ScInH2F2 (R3m)

ScInH2F2 was built from LuAgH2F2 (R3m; itself made from CaF2 by substitution) by replacing Ag by Au, then replacing Lu by Sc, then replacing Au by In.

rev-vdW-DF2: plane-wave DFT (VASP), gave the structure
LDA: plane-wave DFT (Quantum ESPRESSO), at the rev-vdW-DF2 geometry

Computing times, on virtual CPUs of a shared server
Method | k-points | One run
rev-vdW-DF2 (VASP) | 8×8×8 | not given
LDA (Quantum ESPRESSO) | 8×8×8 | 5.4 min on 1 CPU
revTPSS (VASP) | 8×8×8 | not given
One run is the wall time to compute the 6-atom cell from scratch, at fixed geometry with those k-points, plus any analysis of its bands, orbitals and charges, which differs between methods.

An atom moved by 0.8 Å as the cell relaxed, so its bonds may not be those that it was built with. A machine-learned potential finds that this structure, once disturbed, distorts and gains at least 101 meV per atom. In rev-vdW-DF2, the conduction edge lies off the points of symmetry and was only roughly located, which at times puts the electron mass 10% or more off. In rev-vdW-DF2, the valence edge lies off the points of symmetry and was only roughly located, which at times puts the hole mass 10% or more off.

The crystal is trigonal, R3m (No. 160, hexagonal axes), with a = 3.458 Å, c = 27.249 Å. Its sites are H 3a (0, 0, 0.1694), 3a (0, 0, 0.6316); F 3a (0, 0, 0.3429), 3a (0, 0, 0.9091); In 3a (0, 0, 0.4707); Sc 3a (0, 0, 0.9764). Sc has 4 F at 1.83 to 2.19 and 3 H at 2.02 Å; In has 3 H at 2.18 Å.

Band gap (eV): rev-vdW-DF2 gives 0.77, LDA gives 0.58
Formation energy (eV/atom): rev-vdW-DF2 gives −1.558
Volume per atom (Å³): rev-vdW-DF2 gives 15.68
Harmonic-mean electron mass (m_e): rev-vdW-DF2 gives 0.322
Harmonic-mean hole mass (m_e): rev-vdW-DF2 gives 0.61

In rev-vdW-DF2 the gap is indirect; the valence edge is mainly H s, In s and In p; the conduction edge is mainly In p.